Relaxed structures: ScPt

In ScPt, every Sc atom was replaced by Al or Zn. Each began in the structure of ScPt, and the atoms and the lattice relaxed within its symmetry.

AlPt (Pm-3m), relaxed in revPBE (VASP):
{"group": "Pm-3m", "cell": {"a": 3.102}, "sites": [["Al", "1b", 0.5, 0.5, 0.5], ["Pt", "1a", 0, 0, 0]]}

ZnPt (Pm-3m), unstable to distortion according to a learned potential, relaxed in revPBE (VASP):
{"group": "Pm-3m", "cell": {"a": 3.099}, "sites": [["Pt", "1a", 0, 0, 0], ["Zn", "1b", 0.5, 0.5, 0.5]]}

ZnPt (Pm-3m), unstable to distortion according to a learned potential, relaxed in PBE (CP2K):
{"group": "Pm-3m", "cell": {"a": 3.082}, "sites": [["Pt", "1a", 0, 0, 0], ["Zn", "1b", 0.5, 0.5, 0.5]]}

AlPt (Pm-3m), held on the lattice of ScPt, relaxed in revPBE (VASP):
{"group": "Pm-3m", "cell": {"a": 3.326}, "sites": [["Al", "1b", 0.5, 0.5, 0.5], ["Pt", "1a", 0, 0, 0]]}

AlPt (Pm-3m), held on the lattice of ScPt, relaxed in PBE (CP2K):
{"group": "Pm-3m", "cell": {"a": 3.302}, "sites": [["Al", "1b", 0.5, 0.5, 0.5], ["Pt", "1a", 0, 0, 0]]}
